Relaxed structures: In6GaAs2Sb5

One point defect at a time was put into In6GaAs2Sb5: As vacancy (next to 3 Ga and 1 In); Sb-on-As antisite (next to 1 Ga and 3 In); Sb vacancy (site 5 of 5). The perfect cell has 42 atoms. Its lattice was held, and the atoms relaxed.

In6GaAs2Sb5 (Cm), relaxed in r2SCAN:
{"group": "Cm", "cell": {"a": 7.816, "b": 4.513, "c": 25.91, "beta": 95.77}, "sites": [["As", "2a", 0.1031, 0, 0.3095], ["As", "2a", 0.3964, 0, 0.1892], ["Ga", "2a", 0.4281, 0, 0.2848], ["In", "2a", 0.0033, 0, 0.0097], ["In", "2a", 0.0703, 0.5, 0.7108], ["In", "2a", 0.1372, 0, 0.4118], ["In", "2a", 0.2199, 0.5, 0.1596], ["In", "2a", 0.2868, 0, 0.8603], ["In", "2a", 0.3537, 0.5, 0.5612], ["Sb", "2a", 0.0338, 0.5, 0.6014], ["Sb", "2a", 0.1831, 0.5, 0.0491], ["Sb", "2a", 0.2503, 0, 0.7507], ["Sb", "2a", 0.3173, 0.5, 0.4521], ["Sb", "2a", 0.4667, 0.5, 0.8999]]}

In6GaAs2Sb5 (Cm), relaxed in PBEsol:
{"group": "Cm", "cell": {"a": 7.777, "b": 4.49, "c": 25.772, "beta": 95.77}, "sites": [["As", "2a", 0.1029, 0, 0.3091], ["As", "2a", 0.3963, 0, 0.1888], ["Ga", "2a", 0.4281, 0, 0.2849], ["In", "2a", 0.0034, 0, 0.0099], ["In", "2a", 0.0703, 0.5, 0.7108], ["In", "2a", 0.137, 0, 0.4115], ["In", "2a", 0.22, 0.5, 0.1599], ["In", "2a", 0.2868, 0, 0.8604], ["In", "2a", 0.3537, 0.5, 0.561], ["Sb", "2a", 0.0339, 0.5, 0.6014], ["Sb", "2a", 0.1832, 0.5, 0.0493], ["Sb", "2a", 0.2503, 0, 0.7508], ["Sb", "2a", 0.3173, 0.5, 0.452], ["Sb", "2a", 0.4668, 0.5, 0.9001]]}

In6GaAs2Sb5 (Cm), relaxed in r2SCAN+D3(BJ):
{"group": "Cm", "cell": {"a": 7.773, "b": 4.488, "c": 25.784, "beta": 95.77}, "sites": [["As", "2a", 0.103, 0, 0.3093], ["As", "2a", 0.3965, 0, 0.1894], ["Ga", "2a", 0.4282, 0, 0.2851], ["In", "2a", 0.0033, 0, 0.0096], ["In", "2a", 0.0702, 0.5, 0.7107], ["In", "2a", 0.1372, 0, 0.4118], ["In", "2a", 0.2198, 0.5, 0.1595], ["In", "2a", 0.2868, 0, 0.8602], ["In", "2a", 0.3537, 0.5, 0.5612], ["Sb", "2a", 0.0338, 0.5, 0.6014], ["Sb", "2a", 0.1831, 0.5, 0.0491], ["Sb", "2a", 0.2503, 0, 0.7507], ["Sb", "2a", 0.3173, 0.5, 0.4521], ["Sb", "2a", 0.4667, 0.5, 0.8999]]}

A neutral As vacancy (next to 3 Ga and 1 In) in In6GaAs2Sb5 (Cm), 42-atom cell, relaxed in r2SCAN:
41
Lattice="0 -7.8163 0 -6.7692 3.9082 0 2.2564 -1.3027 -25.7785" pbc="T T T"
In 0.041 -5.22 -25.474
In -2.227 -1.334 -25.474
In -4.448 2.568 -25.456
Sb 0.051 -0.029 -24.463
Sb -2.202 -3.927 -24.396
Sb -4.469 -0.037 -24.396
In 0.135 -0.078 -21.608
In -2.131 -3.906 -21.507
In -4.451 -0.109 -21.507
As -2.166 1.25 -20.828
As -4.424 -2.711 -20.662
As 0.136 -2.629 -20.662
Ga -1.537 0.887 -18.525
Ga 0.015 -2.67 -18.148
Ga -4.449 -2.586 -18.148
As 0.1 -5.245 -17.662
As -2.177 -1.373 -17.662
In -4.932 2.848 -16.217
In -0.153 -5.128 -15.005
In -2.405 -1.212 -15.005
Sb -2.652 -3.958 -14.345
Sb -4.668 0.367 -14.345
Sb -0.002 0.001 -14.187
In -2.397 -3.898 -11.504
In -4.591 0.117 -11.504
In -0.016 0.009 -11.356
Sb -0.115 -2.618 -10.369
Sb -4.56 -2.5 -10.369
Sb -2.31 1.334 -10.372
In -4.542 -2.562 -7.52
In -0.053 -2.602 -7.52
In -2.289 1.322 -7.526
Sb -4.551 2.627 -6.489
Sb -0.035 -5.2 -6.442
Sb -2.283 -1.278 -6.442
In 0.003 -5.218 -3.589
In -2.248 -1.302 -3.589
In -4.511 2.605 -3.629
Sb -2.255 -3.915 -2.553
Sb -4.506 0.003 -2.553
Sb 0.018 -0.011 -2.539

A neutral As vacancy (next to 3 Ga and 1 In) in In6GaAs2Sb5 (Cm), 42-atom cell, relaxed in PBEsol:
41
Lattice="0 -7.7772 0 -6.7352 3.8886 0 2.2451 -1.2962 -25.641" pbc="T T T"
In 0.04 -5.193 -25.334
In -2.218 -1.326 -25.334
In -4.425 2.555 -25.309
Sb -2.191 -3.905 -24.252
Sb -4.448 -0.039 -24.252
Sb 0.048 -0.028 -24.32
In 0.127 -0.073 -21.471
In -2.122 -3.882 -21.372
In -4.434 -0.11 -21.372
As -2.162 1.248 -20.717
As -4.406 -2.696 -20.54
As 0.132 -2.614 -20.54
Ga -1.518 0.876 -18.413
Ga 0.017 -2.656 -18.029
Ga -4.426 -2.576 -18.029
As 0.116 -5.213 -17.555
As -2.163 -1.382 -17.555
In -4.941 2.853 -16.23
In -0.16 -5.087 -14.9
In -2.41 -1.206 -14.9
Sb -2.694 -3.963 -14.286
Sb -4.65 0.426 -14.286
Sb 0.018 -0.01 -14.121
In -2.383 -3.887 -11.464
In -4.561 0.118 -11.464
In 0.001 -0.001 -11.3
Sb -0.112 -2.619 -10.323
Sb -4.523 -2.482 -10.323
Sb -2.286 1.32 -10.331
In -0.05 -2.595 -7.492
In -4.513 -2.548 -7.492
In -2.271 1.311 -7.502
Sb -4.524 2.612 -6.464
Sb -0.031 -5.178 -6.408
Sb -2.266 -1.273 -6.408
In 0.006 -5.196 -3.573
In -2.233 -1.296 -3.573
In -4.487 2.591 -3.622
Sb -2.244 -3.898 -2.536
Sb -4.481 0.003 -2.536
Sb 0.023 -0.013 -2.515

A neutral As vacancy (next to 3 Ga and 1 In) in In6GaAs2Sb5 (Cm), 42-atom cell, relaxed in r2SCAN+D3(BJ):
41
Lattice="0 -7.7733 0 -6.7319 3.8866 0 2.244 -1.2955 -25.6532" pbc="T T T"
In 0.039 -5.19 -25.349
In -2.218 -1.325 -25.349
In -4.424 2.554 -25.326
Sb -2.191 -3.903 -24.267
Sb -4.447 -0.037 -24.267
Sb 0.047 -0.027 -24.337
In 0.129 -0.075 -21.496
In -2.121 -3.878 -21.394
In -4.434 -0.111 -21.394
As -2.164 1.25 -20.715
As -4.404 -2.696 -20.544
As 0.132 -2.611 -20.544
Ga -1.543 0.891 -18.415
Ga -4.427 -2.594 -18.034
Ga 0.033 -2.642 -18.034
As 0.101 -5.212 -17.577
As -2.168 -1.368 -17.577
In -4.914 2.837 -16.197
In -0.152 -5.096 -14.926
In -2.395 -1.207 -14.926
Sb -2.655 -3.947 -14.289
Sb -4.641 0.386 -14.289
Sb 0.015 -0.008 -14.132
In -2.381 -3.883 -11.464
In -4.56 0.116 -11.464
In -0.003 0.002 -11.312
Sb -0.111 -2.611 -10.324
Sb -4.526 -2.485 -10.324
Sb -2.287 1.321 -10.331
In -0.052 -2.591 -7.491
In -4.514 -2.547 -7.491
In -2.273 1.312 -7.5
Sb -4.523 2.611 -6.463
Sb -0.033 -5.174 -6.41
Sb -2.268 -1.271 -6.41
In 0.003 -5.191 -3.573
In -2.234 -1.294 -3.573
In -4.486 2.59 -3.619
Sb -2.244 -3.893 -2.538
Sb -4.482 0.003 -2.538
Sb 0.02 -0.012 -2.52

A neutral Sb-on-As antisite (next to 1 Ga and 3 In) in In6GaAs2Sb5 (Cm), 42-atom cell, relaxed in r2SCAN:
42
Lattice="0 -7.8163 0 -6.7692 3.9082 0 2.2564 -1.3027 -25.7785" pbc="T T T"
In 0 -5.201 -25.573
In -2.248 -1.308 -25.573
In -4.521 2.6 -25.573
Sb 0 -7.798 -24.567
Sb -2.272 -3.918 -24.567
Sb -4.497 -0.009 -24.566
In 0 -7.69 -21.736
In -2.366 -3.971 -21.736
In -4.403 -0.063 -21.735
As -4.513 -2.606 -20.881
Sb 0 -2.606 -20.93
As -2.256 1.303 -20.881
Ga -4.514 -2.605 -18.403
Ga -2.257 1.304 -18.403
Ga -0.001 -2.605 -18.31
As -2.265 -1.298 -17.751
As -4.505 -5.206 -17.749
As 0 -5.22 -17.749
In -4.5 -5.202 -15.112
In -0.001 -5.226 -15.112
In -2.271 -1.294 -15.115
Sb -2.247 -3.901 -14.092
Sb -4.523 0.006 -14.092
Sb -0.002 -0.012 -14.092
In -2.253 -3.903 -11.286
In -4.512 0 -11.286
In -0.003 -0.005 -11.286
Sb -2.256 -6.51 -10.27
Sb -4.516 -2.608 -10.27
Sb 0.004 -2.608 -10.26
In -2.256 -6.508 -7.457
In -4.517 -2.608 -7.457
In 0.005 -2.608 -7.448
Sb -2.257 -1.302 -6.455
Sb -4.51 -5.21 -6.432
Sb 0.001 -5.213 -6.432
In -4.511 -5.21 -3.613
In 0 -5.213 -3.613
In -2.258 -1.302 -3.643
Sb -2.255 -3.898 -2.614
Sb -4.505 -0.004 -2.614
Sb -0.008 -0.006 -2.614

A neutral Sb-on-As antisite (next to 1 Ga and 3 In) in In6GaAs2Sb5 (Cm), 42-atom cell, relaxed in PBEsol:
42
Lattice="0 -7.7772 0 -6.7352 3.8886 0 2.2451 -1.2962 -25.641" pbc="T T T"
In 0 -5.173 -25.427
In -2.235 -1.302 -25.427
In -4.5 2.586 -25.427
Sb 0 -7.759 -24.425
Sb -2.261 -3.898 -24.425
Sb -4.474 -0.01 -24.423
In 0 -7.649 -21.605
In -2.356 -3.953 -21.605
In -4.379 -0.064 -21.604
As -4.49 -2.593 -20.775
Sb 0.001 -2.593 -20.834
As -2.244 1.296 -20.775
Ga -4.492 -2.592 -18.302
Ga -2.247 1.297 -18.302
Ga -0.002 -2.591 -18.219
As -4.483 -5.18 -17.672
As -0.001 -5.193 -17.672
As -2.254 -1.291 -17.674
In -4.477 -5.175 -15.046
In -0.002 -5.201 -15.046
In -2.261 -1.287 -15.048
Sb -2.235 -3.881 -14.023
Sb -4.501 0.007 -14.023
Sb -0.002 -0.013 -14.023
In -2.241 -3.884 -11.233
In -4.49 0 -11.233
In -0.002 -0.006 -11.233
Sb -2.244 -6.478 -10.216
Sb -4.492 -2.595 -10.216
Sb 0.004 -2.595 -10.204
In -2.244 -6.474 -7.419
In -4.496 -2.596 -7.419
In 0.007 -2.596 -7.408
Sb -4.487 -5.184 -6.392
Sb 0.001 -5.188 -6.392
Sb -2.246 -1.296 -6.419
In -4.488 -5.184 -3.587
In 0 -5.187 -3.587
In -2.246 -1.295 -3.623
Sb -2.243 -3.877 -2.591
Sb -4.481 -0.005 -2.591
Sb -0.009 -0.007 -2.591

A neutral Sb-on-As antisite (next to 1 Ga and 3 In) in In6GaAs2Sb5 (Cm), 42-atom cell, relaxed in r2SCAN+D3(BJ):
42
Lattice="0 -7.7733 0 -6.7319 3.8866 0 2.244 -1.2955 -25.6532" pbc="T T T"
In 0.001 -5.171 -25.447
In -2.234 -1.301 -25.447
In -4.497 2.585 -25.447
Sb 0.001 -7.755 -24.443
Sb -2.26 -3.896 -24.443
Sb -4.471 -0.01 -24.442
In 0 -7.646 -21.627
In -2.354 -3.95 -21.627
In -4.378 -0.064 -21.626
As -4.488 -2.591 -20.776
Sb 0 -2.591 -20.827
As -2.244 1.296 -20.776
Ga -4.489 -2.591 -18.308
Ga -2.245 1.296 -18.308
Ga -0.001 -2.591 -18.217
As -4.48 -5.177 -17.67
As 0 -5.192 -17.67
As -2.253 -1.29 -17.672
In -4.474 -5.173 -15.044
In -0.001 -5.199 -15.044
In -2.259 -1.287 -15.047
Sb -2.234 -3.879 -14.026
Sb -4.499 0.006 -14.026
Sb -0.002 -0.013 -14.026
In -2.241 -3.881 -11.235
In -4.488 0 -11.235
In -0.003 -0.006 -11.235
Sb -2.244 -6.474 -10.221
Sb -4.491 -2.593 -10.221
Sb 0.004 -2.593 -10.209
In -2.243 -6.472 -7.423
In -4.493 -2.595 -7.423
In 0.005 -2.594 -7.413
Sb -4.485 -5.182 -6.399
Sb 0.001 -5.185 -6.399
Sb -2.245 -1.295 -6.424
In -4.486 -5.181 -3.595
In 0 -5.184 -3.595
In -2.245 -1.295 -3.627
Sb -2.242 -3.876 -2.598
Sb -4.48 -0.005 -2.598
Sb -0.008 -0.007 -2.598

A neutral Sb vacancy (site 5 of 5) in In6GaAs2Sb5 (Cm), 42-atom cell, relaxed in r2SCAN:
41
Lattice="0 -7.8163 0 -6.7692 3.9082 0 2.2564 -1.3027 -25.7785" pbc="T T T"
In 0.479 -4.918 -25.339
In -2.739 -1.024 -25.331
In -4.527 2.044 -25.339
Sb 0.002 -7.806 -24.728
Sb -2.265 -3.915 -24.728
In 0 -7.815 -21.915
In -2.257 -3.909 -21.915
In -4.512 0 -21.497
As -2.23 -6.498 -20.995
As -4.513 -2.636 -20.995
As -0.027 -2.59 -20.997
Ga -4.514 -2.601 -18.504
Ga 0.002 -2.607 -18.505
Ga -2.261 1.301 -18.504
As -4.513 -5.209 -17.853
As -0.002 -5.212 -17.853
As -2.256 -1.303 -17.853
In -4.513 -5.206 -15.193
In -0.004 -5.213 -15.193
In -2.253 -1.305 -15.194
Sb -4.513 0 -14.154
Sb -2.255 -3.907 -14.142
Sb 0 -0.001 -14.142
In -2.251 -3.905 -11.31
In -4.518 0.003 -11.319
In 0 -0.006 -11.31
Sb -4.513 -2.604 -10.27
Sb -2.257 1.302 -10.27
Sb 0.002 -2.607 -10.245
In -4.512 -2.606 -7.431
In 0.003 -2.607 -7.395
In -2.256 1.302 -7.431
Sb -4.499 -5.204 -6.367
Sb 0.001 -5.226 -6.367
Sb -2.266 -1.297 -6.371
In 0.004 -5.194 -3.51
In -2.24 -1.312 -3.517
In -4.526 2.594 -3.51
Sb -2.245 -3.903 -2.448
Sb -4.517 0.002 -2.443
Sb 0.001 -0.013 -2.448

A neutral Sb vacancy (site 5 of 5) in In6GaAs2Sb5 (Cm), 42-atom cell, relaxed in PBEsol:
41
Lattice="0 -7.7772 0 -6.7352 3.8886 0 2.2451 -1.2962 -25.641" pbc="T T T"
In 0.516 -4.879 -25.123
In -2.747 -1.006 -25.125
In -4.498 1.993 -25.123
Sb 0.004 -7.77 -24.616
Sb -2.249 -3.896 -24.616
In -0.002 -7.775 -21.805
In -2.248 -3.888 -21.805
In -4.493 0.001 -21.43
As -2.221 -6.465 -20.932
As -4.492 -2.622 -20.932
As -0.03 -2.575 -20.931
Ga -4.492 -2.58 -18.446
Ga 0.008 -2.597 -18.446
Ga -2.257 1.291 -18.446
As -4.49 -5.179 -17.798
As -0.005 -5.188 -17.798
As -2.242 -1.298 -17.798
In -4.49 -5.178 -15.153
In -0.005 -5.188 -15.153
In -2.24 -1.299 -15.154
Sb -2.243 -3.888 -14.073
Sb -4.49 0 -14.09
Sb 0 -0.002 -14.073
In -2.238 -3.885 -11.253
In -4.497 0.004 -11.267
In 0 -0.007 -11.253
Sb -4.49 -2.59 -10.209
Sb 0.003 -2.594 -10.178
Sb -2.247 1.294 -10.209
In -4.489 -2.591 -7.377
In -2.246 1.295 -7.377
In 0.003 -2.594 -7.335
Sb -4.476 -5.176 -6.31
Sb -0.001 -5.202 -6.31
Sb -2.256 -1.29 -6.311
In 0 -5.162 -3.466
In -2.223 -1.309 -3.468
In -4.51 2.581 -3.466
Sb -2.239 -3.885 -2.369
Sb -4.493 0.002 -2.373
Sb 0 -0.007 -2.369

A neutral Sb vacancy (site 5 of 5) in In6GaAs2Sb5 (Cm), 42-atom cell, relaxed in r2SCAN+D3(BJ):
41
Lattice="0 -7.7733 0 -6.7319 3.8866 0 2.244 -1.2955 -25.6532" pbc="T T T"
In 0.501 -4.877 -25.175
In -2.735 -1.012 -25.172
In -4.502 2.005 -25.175
Sb 0.004 -7.761 -24.615
Sb -2.253 -3.896 -24.615
In -0.001 -7.771 -21.816
In -2.246 -3.887 -21.816
In -4.489 0 -21.467
As -2.222 -6.464 -20.912
As -4.489 -2.617 -20.912
As -0.025 -2.577 -20.913
Ga -4.489 -2.578 -18.431
Ga 0.009 -2.596 -18.432
Ga -2.255 1.29 -18.431
As -4.488 -5.177 -17.786
As -0.004 -5.185 -17.786
As -2.241 -1.297 -17.786
In -4.487 -5.177 -15.137
In -0.004 -5.186 -15.137
In -2.239 -1.298 -15.137
Sb -2.242 -3.886 -14.078
Sb -4.488 0 -14.093
Sb 0 -0.002 -14.078
In -2.237 -3.883 -11.257
In -4.494 0.003 -11.269
In 0.001 -0.008 -11.257
Sb -4.487 -2.589 -10.217
Sb 0.003 -2.593 -10.187
Sb -2.245 1.294 -10.217
In -4.487 -2.59 -7.39
In -2.244 1.295 -7.39
In 0.003 -2.593 -7.347
Sb -4.473 -5.174 -6.321
Sb 0 -5.199 -6.321
Sb -2.255 -1.289 -6.324
In 0.001 -5.168 -3.477
In -2.23 -1.304 -3.482
In -4.5 2.583 -3.477
Sb -2.232 -3.879 -2.402
Sb -4.496 0.005 -2.402
Sb 0 -0.014 -2.402
